Crystal record: TaGaOBr3Cl (P1)

TaGaOBr3Cl was built from TaGaOCl4 (C2) by replacing 75% of the Cl by Br in an ordered pattern.

Structure relaxed by rev-vdW-DF2 in the program VASP. Also run on that structure: the hybrid HSE06 (VASP), r2SCAN+rVV10 (VASP) and the hybrid M05 (VASP).

Computing times, on virtual CPUs of a shared Intel Xeon server
Method | k-points | One run
rev-vdW-DF2 (VASP) | 4×4×4 | 3 min on 12 CPUs
r2SCAN+rVV10 (VASP) | 4×4×4 | 5.7 min on 8 CPUs
M05 (VASP) | 2×2×2 | 11 min on 12 CPUs
HSE06 (VASP) | 2×2×2 | 6.1 min on 12 CPUs
One run is the wall time to compute the 14-atom cell from scratch, at fixed geometry with those k-points, plus any analysis of its bands, orbitals and charges, which differs between methods.

The relaxed crystal lies within 0.1 Å of the higher symmetry P-1. In a test of crystals so near a higher symmetry, about one in twenty had stopped over 1 meV per atom short of its minimum. The formation energy's elemental references include the Br2 molecule. M05 is a global hybrid meta-GGA of the Minnesota family, with many parameters that were fitted to molecules. M05 typically makes a semiconductor's gap 0.8 eV too wide.

Triclinic, P1 (No. 1), with a = 6.790 Å, b = 7.733 Å, c = 8.310 Å, α = 117.7°, β = 96.1°, γ = 106.7°
O (0.000, 0.298, 0.500), (0.000, 0.798, 0.500)
Br (0.280, 0.530, 0.323), (0.720, 0.066, 0.677), (0.284, 0.779, 0.821), (0.295, 0.282, 0.817), (0.705, 0.315, 0.183), (0.716, 0.818, 0.179)
Cl (0.275, 0.034, 0.333), (0.726, 0.563, 0.667)
Ga (0.001, 0.054, 0.001), (0.999, 0.539, 0.999)
Ta (0.991, 0.546, 0.503), (0.009, 0.047, 0.497)

Ta has 3 Br at 2.56 to 2.59, 1 Cl at 2.37 and 2 O at 1.92 to 1.94 Å; Ga has 6 Br at 3.16 to 3.25 and 2 Cl at 3.25 to 3.29 Å.

Property | Method and value
Band gap (eV) | rev-vdW-DF2 gives 1.37, HSE06 gives 2.11, r2SCAN+rVV10 gives 1.60, M05 gives 3.23
Formation energy (eV/atom) | rev-vdW-DF2 gives −1.509
Volume per atom (Å³) | rev-vdW-DF2 gives 25.37
Harmonic-mean hole mass (m_e) | rev-vdW-DF2 gives 0.73, r2SCAN+rVV10 gives 0.74

In rev-vdW-DF2 the gap is direct in this ordered cell; the valence edge is mainly Br p and Ga s; the conduction edge is mainly Ta d.